Relaxed structures: FeNbSe4

One point defect at a time was put into FeNbSe4: Nb-on-Fe antisite; Nb vacancy. The perfect cell has 24 atoms. Its lattice was held, and the atoms relaxed.

A neutral Nb-on-Fe antisite in FeNbSe4 (P-6m2), 24-atom cell, spin-polarized, relaxed in rev-vdW-DF2 (VASP):
{"group": "P-6m2", "cell": {"a": 6.782, "c": 12.224}, "sites": [["Fe", "3k", 0.1712, 0.3424, 0.5], ["Nb", "1a", 0, 0, 0], ["Nb", "1f", "2/3", "1/3", 0.5], ["Nb", "3j", 0.5008, 0.0017, 0], ["Se", "2g", 0, 0, 0.3874], ["Se", "2i", "2/3", "1/3", 0.1397], ["Se", "6n", 0.0182, 0.5091, 0.3739], ["Se", "6n", 0.1664, 0.3327, 0.1386]]}

A neutral Nb vacancy in FeNbSe4 (P-6m2), 24-atom cell, spin-polarized, relaxed in rev-vdW-DF2 (VASP):
{"group": "P-6m2", "cell": {"a": 6.782, "c": 12.224}, "sites": [["Fe", "1f", "2/3", "1/3", 0.5], ["Fe", "3k", 0.1668, 0.3335, 0.5], ["Nb", "3j", 0.0134, 0.5067, 0], ["Se", "2g", 0, 0, 0.3836], ["Se", "2i", "2/3", "1/3", 0.1351], ["Se", "6n", 0.0006, 0.5003, 0.3828], ["Se", "6n", 0.1681, 0.3361, 0.1394]]}
